Relaxed structures: Ca3Pt2Ni7

One point defect at a time was put into Ca3Pt2Ni7: Ca vacancy (16-fold site); Ni vacancy (7-fold site); Ni-on-Pt antisite. The perfect cell has 36 atoms. Its lattice was held, and the atoms relaxed.

Ca3Pt2Ni7 (R-3m), spin-polarized, relaxed in PBEsol:
{"group": "R-3m", "cell": {"a": 5.012, "c": 24.559}, "sites": [["Ca", "3a", 0, 0, 0], ["Ca", "6c", 0, 0, 0.1404], ["Ni", "3b", 0, 0, 0.5], ["Ni", "18h", 0.0033, 0.5016, 0.0848], ["Pt", "6c", 0, 0, 0.3318]]}

A neutral Ca vacancy (16-fold site) in Ca3Pt2Ni7 (R-3m), 36-atom cell, spin-polarized, relaxed in PBEsol:
35
Lattice="7.5177 -4.3403 0 -7.5177 -4.3403 0 2.5059 -1.4468 -8.1864" pbc="T T T"
Pt -2.472 -4.36 -8.142
Pt 2.496 -4.32 -8.144
Pt 7.495 -4.342 -8.144
Ca 0.012 -5.794 -7.939
Ni 3.767 -7.962 -6.108
Ni -1.282 -7.939 -6.101
Ni 1.276 -7.943 -6.105
Ni -2.494 -5.819 -6.091
Ni 2.505 -5.814 -6.105
Ni 7.516 -5.792 -6.109
Ni -1.219 -3.612 -6.091
Ni 1.223 -3.601 -6.101
Ni 3.762 -3.613 -6.109
Ca 5.012 -5.788 -4.724
Ca 2.507 -1.447 -4.724
Ni 2.571 -7.271 -4.104
Ni 4.948 -2.926 -4.095
Ni -0.004 -2.822 -4.095
Ca 0 -8.432 -3.562
Ca 2.29 -4.464 -3.562
Ca -2.309 -4.454 -3.51
Ni 3.769 -6.545 -2.098
Ni -4.977 -4.332 -2.098
Ni 4.971 -4.333 -2.101
Ni 3.741 -2.213 -2.096
Ni -1.225 -2.133 -2.096
Ni 1.226 -2.139 -2.101
Ni -1.289 -6.535 -2.03
Ni 1.293 -6.534 -2.037
Ni 0.003 -4.297 -2.03
Ca -0.002 -8.672 -0.021
Pt -5.012 -5.782 -0.05
Pt 0.006 -5.791 -0.03
Pt 5.007 -5.789 -0.05
Ca 2.497 -4.343 -0.021

A neutral Ni vacancy (7-fold site) in Ca3Pt2Ni7 (R-3m), 36-atom cell, spin-polarized, relaxed in PBEsol:
35
Lattice="7.5177 -4.3403 0 -7.5177 -4.3403 0 2.5059 -1.4468 -8.1864" pbc="T T T"
Ca 2.504 -1.446 -8.176
Pt 2.517 -4.357 -8.149
Pt -2.486 -4.341 -8.149
Pt 7.481 -4.319 -8.066
Pt 5.042 -2.911 -8.141
Ni 1.37 -8.029 -6.115
Ni 3.779 -7.928 -6.098
Ni 7.638 -5.852 -6.115
Ni -2.603 -5.775 -6.086
Ni 2.512 -5.812 -6.099
Ni -1.229 -3.61 -6.099
Ni 1.237 -3.649 -6.098
Ni 3.7 -3.539 -6.086
Ca -0.071 -5.899 -4.845
Ca 5.073 -5.669 -4.845
Ca 2.492 -1.438 -4.676
Ni 2.515 -7.236 -4.088
Ni 0.006 -2.9 -4.088
Ni 4.901 -2.829 -4.059
Ca 2.475 -4.371 -3.474
Ca -2.494 -4.298 -3.474
Ca 7.532 -4.349 -3.416
Ni -1.28 -6.525 -2.072
Ni 1.256 -6.534 -2.088
Ni 3.752 -6.508 -2.107
Ni -0.005 -4.336 -2.107
Ni 5.01 -4.31 -2.072
Ni -1.231 -2.161 -2.088
Ni -5.011 -4.339 -2.047
Ni 1.253 -2.172 -2.047
Ni 3.763 -2.173 -2.036
Ca 2.507 -4.352 -0.074
Ca -2.495 -4.335 -0.074
Pt 0.003 -5.779 -0.045
Pt 5.007 -5.794 -0.045

A neutral Ni-on-Pt antisite in Ca3Pt2Ni7 (R-3m), 36-atom cell, spin-polarized, relaxed in PBEsol:
36
Lattice="7.5177 -4.3403 0 -7.5177 -4.3403 0 2.5059 -1.4468 -8.1864" pbc="T T T"
Pt 0.048 -8.656 -8.152
Pt 4.96 -8.651 -8.151
Pt 2.508 -4.394 -8.152
Ni -1.257 -7.948 -6.112
Ni 1.291 -7.934 -6.137
Ni 3.718 -7.934 -6.132
Ni -2.51 -5.796 -6.112
Ni 2.505 -5.832 -6.137
Ni 7.523 -5.798 -6.108
Ni -1.247 -3.609 -6.112
Ni 1.243 -3.618 -6.112
Ni 3.771 -3.616 -6.108
Ca -5.012 -5.786 -4.74
Ca 0.001 -5.788 -4.744
Ca 5.011 -5.788 -4.74
Ni -2.498 -7.23 -4.091
Ni 2.498 -7.229 -4.092
Ni 0 -2.902 -4.091
Ca -2.508 -4.339 -3.45
Ca 0.002 -8.679 -3.45
Ca 2.506 -4.343 -3.45
Ni -3.735 -6.513 -2.077
Ni 3.735 -6.514 -2.075
Ni -5.021 -4.318 -2.075
Ni 5.021 -4.319 -2.078
Ni -1.239 -2.189 -2.077
Ni 1.239 -2.189 -2.078
Ni -1.234 -6.499 -2.044
Ni 1.234 -6.499 -2.045
Ni -0.001 -4.362 -2.044
Ca 0 -8.677 -0.001
Ni 0.001 -5.787 -0.033
Pt 5.013 -5.786 -0.037
Ca -2.503 -4.342 -0.003
Ca 2.503 -4.342 -0.001
Pt 2.505 -1.448 -0.037
